Relaxed structures: TaNb3S8

In TaNb3S8 at 3 GPa, every Nb atom was replaced by Mo or W. Each began in the structure of TaNb3S8, and the atoms and the lattice relaxed at 3 GPa within its symmetry.

TaNb3S8 (Imm2), at 3 GPa, relaxed in SCAN+rVV10 (VASP):
{"group": "Imm2", "cell": {"a": 3.297, "b": 23.108, "c": 5.721}, "sites": [["Nb", "2b", 0, 0.5, 0.9919], ["Nb", "4d", 0, 0.25, 0.0003], ["S", "4d", 0, 0.068, 0.3331], ["S", "4d", 0, 0.1827, 0.6666], ["S", "4d", 0, 0.3172, 0.6663], ["S", "4d", 0, 0.4341, 0.3334], ["Ta", "2a", 0, 0, 0.0089]]}

TaMo3S8 (Imm2), at 3 GPa, relaxed in r2SCAN+D3(BJ) (VASP):
{"group": "Imm2", "cell": {"a": 3.198, "b": 23.187, "c": 5.543}, "sites": [["Mo", "2b", 0, 0.5, 0.0015], ["Mo", "4d", 0, 0.2499, 0.0002], ["S", "4d", 0, 0.0663, 0.3366], ["S", "4d", 0, 0.184, 0.6667], ["S", "4d", 0, 0.3161, 0.6672], ["S", "4d", 0, 0.4324, 0.33], ["Ta", "2a", 0, 0, 0.997]]}

TaMo3S8 (Imm2), at 3 GPa, relaxed in rev-vdW-DF2 (VASP):
{"group": "Imm2", "cell": {"a": 3.197, "b": 23.071, "c": 5.541}, "sites": [["Mo", "2b", 0, 0.5, 0.001], ["Mo", "4d", 0, 0.2499, 0.0002], ["S", "4d", 0, 0.0674, 0.3369], ["S", "4d", 0, 0.1831, 0.6667], ["S", "4d", 0, 0.3171, 0.6671], ["S", "4d", 0, 0.4315, 0.3297], ["Ta", "2a", 0, 0, 0.9979]]}

TaMo3S8 (Imm2), at 3 GPa, relaxed in SCAN+rVV10 (VASP):
{"group": "Imm2", "cell": {"a": 3.194, "b": 23.425, "c": 5.536}, "sites": [["Mo", "2b", 0, 0.5, 0.0045], ["Mo", "4d", 0, 0.25, 0.9973], ["S", "4d", 0, 0.0656, 0.339], ["S", "4d", 0, 0.1846, 0.6639], ["S", "4d", 0, 0.3155, 0.6643], ["S", "4d", 0, 0.4331, 0.3335], ["Ta", "2a", 0, 0, 0.9996]]}

TaW3S8 (Imm2), at 3 GPa, relaxed in r2SCAN+D3(BJ) (VASP):
{"group": "Imm2", "cell": {"a": 3.194, "b": 23.437, "c": 5.538}, "sites": [["S", "4d", 0, 0.0657, 0.3369], ["S", "4d", 0, 0.1844, 0.6667], ["S", "4d", 0, 0.3158, 0.6671], ["S", "4d", 0, 0.4329, 0.3298], ["Ta", "2a", 0, 0, 0.9959], ["W", "2b", 0, 0.5, 0.0027], ["W", "4d", 0, 0.2499, 0.0002]]}

TaW3S8 (Imm2), at 3 GPa, relaxed in rev-vdW-DF2 (VASP):
{"group": "Imm2", "cell": {"a": 3.196, "b": 23.348, "c": 5.539}, "sites": [["S", "4d", 0, 0.0668, 0.337], ["S", "4d", 0, 0.1834, 0.6666], ["S", "4d", 0, 0.3167, 0.6671], ["S", "4d", 0, 0.432, 0.3297], ["Ta", "2a", 0, 0, 0.997], ["W", "2b", 0, 0.5, 0.002], ["W", "4d", 0, 0.2499, 0.0002]]}

TaW3S8 (Imm2), at 3 GPa, relaxed in SCAN+rVV10 (VASP):
{"group": "Imm2", "cell": {"a": 3.186, "b": 23.631, "c": 5.523}, "sites": [["S", "4d", 0, 0.0652, 0.3379], ["S", "4d", 0, 0.1849, 0.6658], ["S", "4d", 0, 0.3152, 0.6661], ["S", "4d", 0, 0.4335, 0.3307], ["Ta", "2a", 0, 0, 0.997], ["W", "2b", 0, 0.5, 0.0034], ["W", "4d", 0, 0.25, 0.9994]]}
